Relaxed structures: Ca3Au3PSb2

The amount of S in Ca3Au3PSb2 was varied, by putting it in place of one Sb atom (next to 6 Au and 3 Ca) in cells of 54, 27 and 18 atoms. In each cell the atoms and the lattice relaxed.

S substituting for Sb (next to 6 Au and 3 Ca) in Ca3Au3PSb2 (P-6), 8.33% S, relaxed in PBEsol:
{"group": "R3", "cell": {"a": 12.614, "c": 25.669}, "sites": [["Au", "9b", 0.168, 0.0752, 0.8401], ["Au", "9b", 0.1739, 0.0737, 0.3329], ["Au", "9b", 0.18, 0.0802, 0.6601], ["Au", "9b", 0.1875, 0.0791, 0.4992], ["Au", "9b", 0.1889, 0.0811, 0.1635], ["Au", "9b", 0.1938, 0.0828, 0.0051], ["Ca", "9b", 0.0516, 0.5181, 0.5852], ["Ca", "9b", 0.0516, 0.519, 0.25], ["Ca", "9b", 0.0531, 0.5175, 0.7496], ["Ca", "9b", 0.0542, 0.5196, 0.0841], ["Ca", "9b", 0.0554, 0.5206, 0.9148], ["Ca", "9b", 0.0822, 0.5346, 0.4165], ["P", "9b", 0.0053, 0.3342, 0.3337], ["P", "9b", 0.0062, 0.3393, 0.4996], ["S", "3a", 0, 0, 0.7441], ["Sb", "3a", 0, 0, 0.0821], ["Sb", "3a", 0, 0, 0.2443], ["Sb", "3a", 0, 0, 0.4203], ["Sb", "3a", 0, 0, 0.5794], ["Sb", "3a", 0, 0, 0.9273], ["Sb", "9b", 0.0001, 0.6699, 0.8326], ["Sb", "9b", 0.0009, 0.6651, 0.0008]]}

S substituting for Sb (next to 6 Au and 3 Ca) in Ca3Au3PSb2 (P-6), 16.7% S, relaxed in PBEsol:
{"group": "R3", "cell": {"a": 12.559, "c": 12.888}, "sites": [["Au", "9b", 0.1593, 0.0707, 0.657], ["Au", "9b", 0.1932, 0.0856, 0.0196], ["Au", "9b", 0.1952, 0.0819, 0.3218], ["Ca", "9b", 0.0494, 0.5166, 0.8318], ["Ca", "9b", 0.0538, 0.5192, 0.1621], ["Ca", "9b", 0.0862, 0.5374, 0.5045], ["P", "9b", 0.0018, 0.3263, 0.6663], ["S", "3a", 0, 0, 0.8722], ["Sb", "3a", 0, 0, 0.1692], ["Sb", "3a", 0, 0, 0.4719], ["Sb", "9b", 0.0054, 0.6676, 0.3325]]}

S substituting for Sb (next to 6 Au and 3 Ca) in Ca3Au3PSb2 (P-6), 25% S, relaxed in PBEsol:
{"group": "P-6", "cell": {"a": 7.249, "c": 8.572}, "sites": [["Au", "6l", 0.3791, 0.069, 0.261], ["Ca", "3j", 0.0353, 0.7193, 0], ["Ca", "3k", 0.0812, 0.7601, 0.5], ["P", "2g", 0, 0, 0.2451], ["S", "1e", "2/3", "1/3", 0], ["Sb", "1f", "2/3", "1/3", 0.5], ["Sb", "2h", "1/3", "2/3", 0.2419]]}
